Crystal record: LiNaNb2S6 (Pmm2)

This crystal was modelled from KNaNb2O6 (Pmm2; itself made from KNbO3 by substitution) by replacing O by S, then replacing K by Li.

GPAW relaxed the cell in PBEsol, with GPAW's PBE PAW data sets, plane waves to 500 eV, Gaussian smearing of 0.1 eV. A copy was also relaxed with the machine-learned potential PET-OMAD-S.

Computing times, on virtual CPUs of a shared Intel Xeon server
Method | k-points | One run
PBEsol (GPAW) | 7×5×5 | 2.9 min on 2 CPUs
PET-OMAD-S | n/a | under 1 s on 1 CPU
One run is the wall time to compute the 10-atom cell from scratch, at fixed geometry with those k-points, plus any analysis of its bands, orbitals and charges, which differs between methods.

A machine-learned potential finds that this structure, once disturbed, distorts and gains at least 103 meV per atom. The formation energy's elemental references include the S8 molecule. The density of states is a broadened average over interpolated bands, and can be 20% or more from the value at the Fermi level itself.

The crystal is orthorhombic, Pmm2 (No. 25), with a = 4.570 Å, b = 6.786 Å, c = 7.181 Å. Its sites are S 2g (0, 0.257, 0.288), 1d (1/2, 1/2, 0.089), 2g (0, 0.244, 0.785), 1c (1/2, 0, 0.595); Na 1c (1/2, 0, 0.002); Li 1d (1/2, 1/2, 0.424); Nb 1b (0, 1/2, 0.976), 1a (0, 0, 0.483).

Property | Method and value
Formation energy (eV/atom) | PBEsol gives −0.849, PET-OMAD-S gives −0.850
Volume per atom (Å³) | PBEsol gives 22.27, PET-OMAD-S gives 22.41
Density of states at E_F (states/eV per atom) | PBEsol gives 0.03

It has no band gap in PBEsol, and the states at the Fermi level are mainly S p and Nb d.

At 0 K, PET-OMAD-S finds it unstable, with imaginary vibration at the zone centre (down to 157i cm⁻¹).